Relaxed structures: Ga4BAs5

In Ga4BAs5, every Ga atom was replaced by Al or In. Each began in the structure of Ga4BAs5, and the atoms and the lattice relaxed within its symmetry.

Al4BAs5 (R3m), relaxed in r2SCAN+rVV10:
{"group": "R3m", "cell": {"a": 3.89, "c": 48.047}, "sites": [["Al", "3a", 0, 0, 0.0036], ["Al", "3a", 0, 0, 0.1988], ["Al", "3a", 0, 0, 0.6012], ["Al", "3a", 0, 0, 0.7964], ["As", "3a", 0, 0, 0.148], ["As", "3a", 0, 0, 0.3553], ["As", "3a", 0, 0, 0.5504], ["As", "3a", 0, 0, 0.7452], ["As", "3a", 0, 0, 0.9528], ["B", "3a", 0, 0, 0.3984]]}

In4BAs5 (R3m), unstable to distortion according to a learned potential, relaxed in PBEsol:
{"group": "R3m", "cell": {"a": 4.137, "c": 51.205}, "sites": [["As", "3a", 0, 0, 0.0456], ["As", "3a", 0, 0, 0.2572], ["As", "3a", 0, 0, 0.4493], ["As", "3a", 0, 0, 0.6419], ["As", "3a", 0, 0, 0.853], ["B", "3a", 0, 0, 0.602], ["In", "3a", 0, 0, 0.2058], ["In", "3a", 0, 0, 0.3984], ["In", "3a", 0, 0, 0.8021], ["In", "3a", 0, 0, 0.9947]]}

In4BAs5 (R3m), unstable to distortion according to a learned potential, relaxed in r2SCAN+rVV10:
{"group": "R3m", "cell": {"a": 4.141, "c": 51.194}, "sites": [["As", "3a", 0, 0, 0.1471], ["As", "3a", 0, 0, 0.3578], ["As", "3a", 0, 0, 0.5507], ["As", "3a", 0, 0, 0.743], ["As", "3a", 0, 0, 0.9543], ["B", "3a", 0, 0, 0.3978], ["In", "3a", 0, 0, 0.0052], ["In", "3a", 0, 0, 0.198], ["In", "3a", 0, 0, 0.6016], ["In", "3a", 0, 0, 0.7944]]}

In4BAs5 (R3m), held on the lattice of Ga4BAs5, relaxed in r2SCAN:
{"group": "R3m", "cell": {"a": 3.894, "c": 47.863}, "sites": [["As", "3a", 0, 0, 0.0454], ["As", "3a", 0, 0, 0.2577], ["As", "3a", 0, 0, 0.4493], ["As", "3a", 0, 0, 0.6416], ["As", "3a", 0, 0, 0.8532], ["B", "3a", 0, 0, 0.6005], ["In", "3a", 0, 0, 0.2064], ["In", "3a", 0, 0, 0.3986], ["In", "3a", 0, 0, 0.8025], ["In", "3a", 0, 0, 0.9947]]}

In4BAs5 (R3m), held on the lattice of Ga4BAs5, relaxed in PBEsol:
{"group": "R3m", "cell": {"a": 3.884, "c": 47.804}, "sites": [["As", "3a", 0, 0, 0.0452], ["As", "3a", 0, 0, 0.2582], ["As", "3a", 0, 0, 0.4493], ["As", "3a", 0, 0, 0.6412], ["As", "3a", 0, 0, 0.8534], ["B", "3a", 0, 0, 0.6], ["In", "3a", 0, 0, 0.2068], ["In", "3a", 0, 0, 0.3986], ["In", "3a", 0, 0, 0.8027], ["In", "3a", 0, 0, 0.9945]]}

In4BAs5 (R3m), held on the lattice of Ga4BAs5, relaxed in r2SCAN+rVV10:
{"group": "R3m", "cell": {"a": 3.88, "c": 47.719}, "sites": [["As", "3a", 0, 0, 0.1468], ["As", "3a", 0, 0, 0.3585], ["As", "3a", 0, 0, 0.5507], ["As", "3a", 0, 0, 0.7422], ["As", "3a", 0, 0, 0.9546], ["B", "3a", 0, 0, 0.3996], ["In", "3a", 0, 0, 0.0053], ["In", "3a", 0, 0, 0.1975], ["In", "3a", 0, 0, 0.6014], ["In", "3a", 0, 0, 0.7935]]}
